Relaxed structures: MnRh

The outermost plane of Mn on both faces of a (110) film of MnRh was replaced by Ti, Fe or Re. The film has 8 atoms in its cell. They relaxed, at the in-plane lattice that an earlier step gave it.

A (110) film of MnRh, about 8 Å thick, spin-polarized, relaxed in PBEsol (VASP):
8
Lattice="2.9877 0 0 0 4.2253 0 0 0 19.339" pbc="T T F"
Mn 0 2.113 6.44
Rh 1.494 0 6.657
Mn 0 0 8.628
Rh 1.494 2.113 8.629
Rh 1.494 0 10.71
Mn 0 2.113 10.711
Rh 1.494 2.113 12.682
Mn 0 0 12.899

A (110) film of MnRh, about 8 Å thick, with Ti for the outermost Mn, spin-polarized, relaxed in PBEsol (VASP):
8
Lattice="2.9877 0 0 0 4.2253 0 0 0 19.4586" pbc="T T F"
Ti 0 2.113 6.438
Rh 1.494 0 6.64
Rh 1.494 2.113 8.592
Mn 0 0 8.701
Mn 0 2.113 10.757
Rh 1.494 0 10.866
Rh 1.494 2.113 12.819
Ti 0 0 13.021

A (110) film of MnRh, about 8 Å thick, with Fe for the outermost Mn, spin-polarized, relaxed in PBEsol (VASP):
8
Lattice="2.9877 0 0 0 4.2253 0 0 0 19.4586" pbc="T T F"
Fe 0 2.113 6.549
Rh 1.494 0 6.706
Mn 0 0 8.68
Rh 1.494 2.113 8.662
Rh 1.494 0 10.797
Mn 0 2.113 10.778
Rh 1.494 2.113 12.753
Fe 0 0 12.909

A (110) film of MnRh, about 8 Å thick, with Re for the outermost Mn, spin-polarized, relaxed in PBEsol (VASP):
8
Lattice="2.9877 0 0 0 4.2253 0 0 0 19.4586" pbc="T T F"
Rh 1.494 0 6.166
Re 0 2.113 6.78
Mn 0 0 8.252
Rh 1.494 2.113 8.905
Rh 1.494 0 10.554
Mn 0 2.113 11.207
Re 0 0 12.678
Rh 1.494 2.113 13.293
